ZrInAs2 (P2/m)

ZrInAs2 was modelled from ZrInN2 (P2/m; itself made from ZrN by substitution) by replacing N by As.

Method
We optimised the atoms and lattice with plane-wave PBEsol in VASP, keeping the symmetry. We then ran r2SCAN (VASP) on the result. For comparison we relaxed it with the machine-learned potential PET-OMat-S.

Computing times, on virtual CPUs of a shared server
Method | k-points | One run
PBEsol (VASP) | 5×9×4 | 3.9 min on 4 CPUs
r2SCAN (VASP) | 5×9×4 | 6 min on 12 CPUs
PET-OMat-S | n/a | under 1 s on 1 CPU
One run is the wall time to compute the 12-atom cell from scratch, at fixed geometry with those k-points, plus any analysis of its bands, orbitals and charges, which differs between methods.

The density of states is a broadened average over interpolated bands, and can be 20% or more from the value at the Fermi level itself.

Structure
Monoclinic, P2/m (No. 10), with a = 7.313 Å, b = 3.824 Å, c = 9.364 Å, β = 92.4°
As 1a (0, 0, 0), 1e (1/2, 1/2, 0), 2m (0.654, 0, 0.335), 2n (0.192, 1/2, 0.328)
Zr 2m (0.346, 0, 0.161), 1h (1/2, 1/2, 1/2)
In 2n (0.155, 1/2, 0.829), 1c (0, 0, 1/2)

Stability
At 0 K, PET-OMat-S finds no imaginary vibration in a supercell of 24 atoms.

Properties
Property | Method and value
Formation energy (eV/atom) | PBEsol gives −0.499, PET-OMat-S gives −0.476
Volume per atom (Å³) | PBEsol gives 21.80, PET-OMat-S gives 22.96
Bulk modulus (GPa) | PET-OMat-S gives 58
Density of states within 0.4 eV of E_F (states/eV per atom) | PBEsol gives 0.43, r2SCAN gives 0.38

It has no band gap in PBEsol, and the states at the Fermi level are mainly Zr d and As p.